Relaxed structures: LaAgO3

In LaAgO3, every La atom was replaced by Al, Sc or Ta. Each began in the structure of LaAgO3, and the atoms and the lattice relaxed within its symmetry.

LaAgO3 (Pm-3m), unstable to distortion according to a learned potential, relaxed in PBEsol (VASP):
{"group": "Pm-3m", "cell": {"a": 4.032}, "sites": [["Ag", "1a", 0, 0, 0], ["La", "1b", 0.5, 0.5, 0.5], ["O", "3d", 0, 0, 0.5]]}

LaAgO3 (Pm-3m), unstable to distortion according to a learned potential, relaxed in WC (SIESTA):
{"group": "Pm-3m", "cell": {"a": 4.061}, "sites": [["Ag", "1a", 0, 0, 0], ["La", "1b", 0.5, 0.5, 0.5], ["O", "3d", 0, 0, 0.5]]}

AlAgO3 (Pm-3m), unstable to distortion according to a learned potential, relaxed in WC (SIESTA):
{"group": "Pm-3m", "cell": {"a": 3.96}, "sites": [["Ag", "1a", 0, 0, 0], ["Al", "1b", 0.5, 0.5, 0.5], ["O", "3d", 0, 0, 0.5]]}

ScAgO3 (Pm-3m), unstable to distortion according to a learned potential, relaxed in WC (SIESTA):
{"group": "Pm-3m", "cell": {"a": 3.974}, "sites": [["Ag", "1a", 0, 0, 0], ["O", "3d", 0, 0, 0.5], ["Sc", "1b", 0.5, 0.5, 0.5]]}

TaAgO3 (Pm-3m), unstable to distortion according to a learned potential, relaxed in PBEsol (VASP):
{"group": "Pm-3m", "cell": {"a": 3.937}, "sites": [["Ag", "1a", 0, 0, 0], ["O", "3d", 0, 0, 0.5], ["Ta", "1b", 0.5, 0.5, 0.5]]}

TaAgO3 (Pm-3m), unstable to distortion according to a learned potential, relaxed in WC (SIESTA):
{"group": "Pm-3m", "cell": {"a": 3.965}, "sites": [["Ag", "1a", 0, 0, 0], ["O", "3d", 0, 0, 0.5], ["Ta", "1b", 0.5, 0.5, 0.5]]}

ScAgO3 (Pm-3m), held on the lattice of LaAgO3, relaxed in PBEsol (VASP):
{"group": "Pm-3m", "cell": {"a": 4.032}, "sites": [["Ag", "1a", 0, 0, 0], ["O", "3d", 0, 0, 0.5], ["Sc", "1b", 0.5, 0.5, 0.5]]}

ScAgO3 (Pm-3m), held on the lattice of LaAgO3, relaxed in WC (SIESTA):
{"group": "Pm-3m", "cell": {"a": 4.061}, "sites": [["Ag", "1a", 0, 0, 0], ["O", "3d", 0, 0, 0.5], ["Sc", "1b", 0.5, 0.5, 0.5]]}
